Relaxed structures: NiO2

Sheets with different numbers of (0001) layers were taken from layered NiO2, stacked as in the bulk. Each sheet stands free in vacuum, and its atoms and in-plane lattice relaxed.

NiO2 (P63mc), relaxed in HSE06+D3 (VASP):
{"group": "P6_3mc", "cell": {"a": 2.76, "c": 9.125}, "sites": [["Ni", "2b", "1/3", "2/3", 0], ["O", "2a", 0, 0, 0.1022], ["O", "2b", "1/3", "2/3", 0.3979]]}

NiO2 (P63mc), relaxed in r2SCAN+D3(BJ) (our DFT code):
{"group": "P6_3mc", "cell": {"a": 2.774, "c": 8.785}, "sites": [["Ni", "2b", "1/3", "2/3", 0], ["O", "2a", 0, 0, 0.1069], ["O", "2b", "1/3", "2/3", 0.3932]]}

NiO2 (P63mc), relaxed in optPBE-vdW (VASP):
{"group": "P6_3mc", "cell": {"a": 2.834, "c": 8.853}, "sites": [["Ni", "2b", "1/3", "2/3", 0], ["O", "2a", 0, 0, 0.1074], ["O", "2b", "1/3", "2/3", 0.3927]]}

A sheet of NiO2 (P63mc), 1 layer, relaxed in HSE06+D3 (VASP):
3
Lattice="2.7607 0 0 -1.3804 2.3909 0 0 0 14.8969" pbc="T T F"
O 1.38 0.797 6.514
Ni 0 1.594 7.448
O 0 0 8.383

A sheet of NiO2 (P63mc), 1 layer, relaxed in rVV10 (our DFT code):
3
Lattice="2.8356 0 0 -1.4178 2.4557 0 0 0 14.8969" pbc="T T F"
O 1.418 0.819 6.496
Ni 0 1.637 7.448
O 0 0 8.4

A sheet of NiO2 (P63mc), 1 layer, relaxed in r2SCAN+D3(BJ) (our DFT code):
3
Lattice="2.7699 0 0 -1.385 2.3988 0 0 0 14.8969" pbc="T T F"
O 1.385 0.8 6.507
Ni 0 1.599 7.448
O 0 0 8.39

A sheet of NiO2 (P63mc), 1 layer, relaxed in optPBE-vdW (VASP):
3
Lattice="2.8269 0 0 -1.4135 2.4482 0 0 0 14.8969" pbc="T T F"
O 1.413 0.816 6.495
Ni 0 1.632 7.448
O 0 0 8.402

A sheet of NiO2 (P63mc), 1 layer, relaxed in r2SCAN+rVV10 (our DFT code):
3
Lattice="2.7663 0 0 -1.3832 2.3957 0 0 0 14.8969" pbc="T T F"
O 1.383 0.799 6.505
Ni 0 1.597 7.448
O 0 0 8.391

A sheet of NiO2 (P63mc), 2 layers, relaxed in HSE06+D3 (VASP):
6
Lattice="2.7601 0 0 -1.3801 2.3903 0 0 0 19.2004" pbc="T T F"
O 1.38 0.797 6.37
Ni 0 1.594 7.304
O 0 0 8.236
O 0 1.594 10.964
Ni 1.38 0.797 11.896
O 0 0 12.83

A sheet of NiO2 (P63mc), 2 layers, relaxed in rVV10 (our DFT code):
6
Lattice="2.8384 0 0 -1.4192 2.4581 0 0 0 19.2004" pbc="T T F"
O 1.419 0.819 6.48
Ni 0 1.639 7.432
O 0 0 8.382
O 0 1.639 10.819
Ni 1.419 0.819 11.768
O 0 0 12.72

A sheet of NiO2 (P63mc), 2 layers, relaxed in r2SCAN+D3(BJ) (our DFT code):
6
Lattice="2.7715 0 0 -1.3858 2.4002 0 0 0 19.2004" pbc="T T F"
O 1.386 0.8 6.447
Ni 0 1.6 7.388
O 0 0 8.327
O 0 1.6 10.873
Ni 1.386 0.8 11.812
O 0 0 12.753

A sheet of NiO2 (P63mc), 2 layers, relaxed in optPBE-vdW (VASP):
6
Lattice="2.8299 0 0 -1.4149 2.4507 0 0 0 19.2004" pbc="T T F"
O 1.415 0.817 6.407
Ni 0 1.634 7.36
O 0 0 8.312
O 0 1.634 10.888
Ni 1.415 0.817 11.84
O 0 0 12.793

A sheet of NiO2 (P63mc), 2 layers, relaxed in r2SCAN+rVV10 (our DFT code):
6
Lattice="2.7689 0 0 -1.3845 2.398 0 0 0 19.2004" pbc="T T F"
O 1.384 0.799 6.473
Ni 0 1.599 7.415
O 0 0 8.356
O 0 1.599 10.845
Ni 1.384 0.799 11.785
O 0 0 12.728

A sheet of NiO2 (P63mc), 3 layers, relaxed in HSE06+D3 (VASP):
9
Lattice="2.7588 0 0 -1.3794 2.3892 0 0 0 23.504" pbc="T T F"
O 1.379 0.796 6.231
Ni 0 1.593 7.166
O 0 0 8.098
O 0 1.593 10.821
Ni 1.379 0.796 11.753
O 0 0 12.686
O 1.379 0.796 15.404
Ni 0 1.593 16.336
O 0 0 17.271

A sheet of NiO2 (P63mc), 3 layers, relaxed in rVV10 (our DFT code):
9
Lattice="2.8393 0 0 -1.4196 2.4589 0 0 0 23.504" pbc="T T F"
O 1.42 0.82 6.477
Ni 0 1.639 7.428
O 0 0 8.378
O 0 1.639 10.804
Ni 1.42 0.82 11.753
O 0 0 12.703
O 1.42 0.82 15.125
Ni 0 1.639 16.074
O 0 0 17.025

A sheet of NiO2 (P63mc), 3 layers, relaxed in r2SCAN+D3(BJ) (our DFT code):
9
Lattice="2.7722 0 0 -1.3861 2.4008 0 0 0 23.504" pbc="T T F"
O 1.386 0.8 6.404
Ni 0 1.601 7.345
O 0 0 8.284
O 0 1.601 10.811
Ni 1.386 0.8 11.75
O 0 0 12.69
O 1.386 0.8 15.222
Ni 0 1.601 16.16
O 0 0 17.101

A sheet of NiO2 (P63mc), 3 layers, relaxed in optPBE-vdW (VASP):
9
Lattice="2.831 0 0 -1.4155 2.4517 0 0 0 23.504" pbc="T T F"
O 1.416 0.817 6.325
Ni 0 1.634 7.277
O 0 0 8.229
O 0 1.634 10.8
Ni 1.416 0.817 11.752
O 0 0 12.704
O 1.416 0.817 15.275
Ni 0 1.634 16.226
O 0 0 17.178

A sheet of NiO2 (P63mc), 3 layers, relaxed in r2SCAN+rVV10 (our DFT code):
9
Lattice="2.7691 0 0 -1.3845 2.3981 0 0 0 23.504" pbc="T T F"
O 1.385 0.799 6.452
Ni 0 1.599 7.394
O 0 0 8.335
O 0 1.599 10.811
Ni 1.385 0.799 11.752
O 0 0 12.692
O 1.385 0.799 15.169
Ni 0 1.599 16.109
O 0 0 17.051

A sheet of NiO2 (P63mc), 4 layers, relaxed in HSE06+D3 (VASP):
12
Lattice="2.7589 0 0 -1.3795 2.3893 0 0 0 27.8076" pbc="T T F"
O 1.379 0.796 6.08
Ni 0 1.593 7.015
O 0 0 7.948
O 0 1.593 10.681
Ni 1.379 0.796 11.614
O 0 0 12.547
O 1.379 0.796 15.264
Ni 0 1.593 16.196
O 0 0 17.129
O 0 1.593 19.857
Ni 1.379 0.796 20.789
O 0 0 21.724

A sheet of NiO2 (P63mc), 4 layers, relaxed in rVV10 (our DFT code):
12
Lattice="2.8406 0 0 -1.4203 2.46 0 0 0 27.8076" pbc="T T F"
O 1.42 0.82 6.475
Ni 0 1.64 7.426
O 0 0 8.375
O 0 1.64 10.797
Ni 1.42 0.82 11.746
O 0 0 12.696
O 1.42 0.82 15.11
Ni 0 1.64 16.059
O 0 0 17.009
O 0 1.64 19.434
Ni 1.42 0.82 20.382
O 0 0 21.333

A sheet of NiO2 (P63mc), 4 layers, relaxed in r2SCAN+D3(BJ) (our DFT code):
12
Lattice="2.7725 0 0 -1.3863 2.4011 0 0 0 27.8076" pbc="T T F"
O 1.386 0.8 6.362
Ni 0 1.601 7.303
O 0 0 8.242
O 0 1.601 10.77
Ni 1.386 0.8 11.708
O 0 0 12.647
O 1.386 0.8 15.16
Ni 0 1.601 16.099
O 0 0 17.038
O 0 1.601 19.565
Ni 1.386 0.8 20.504
O 0 0 21.445

A sheet of NiO2 (P63mc), 4 layers, relaxed in optPBE-vdW (VASP):
12
Lattice="2.8313 0 0 -1.4156 2.4519 0 0 0 27.8076" pbc="T T F"
O 1.416 0.817 6.249
Ni 0 1.635 7.202
O 0 0 8.153
O 0 1.635 10.714
Ni 1.416 0.817 11.665
O 0 0 12.618
O 1.416 0.817 15.191
Ni 0 1.635 16.142
O 0 0 17.095
O 0 1.635 19.654
Ni 1.416 0.817 20.605
O 0 0 21.557

A sheet of NiO2 (P63mc), 4 layers, relaxed in r2SCAN+rVV10 (our DFT code):
12
Lattice="2.7705 0 0 -1.3852 2.3993 0 0 0 27.8076" pbc="T T F"
O 1.385 0.8 6.431
Ni 0 1.6 7.373
O 0 0 8.313
O 0 1.6 10.79
Ni 1.385 0.8 11.73
O 0 0 12.671
O 1.385 0.8 15.137
Ni 0 1.6 16.077
O 0 0 17.018
O 0 1.6 19.494
Ni 1.385 0.8 20.434
O 0 0 21.376
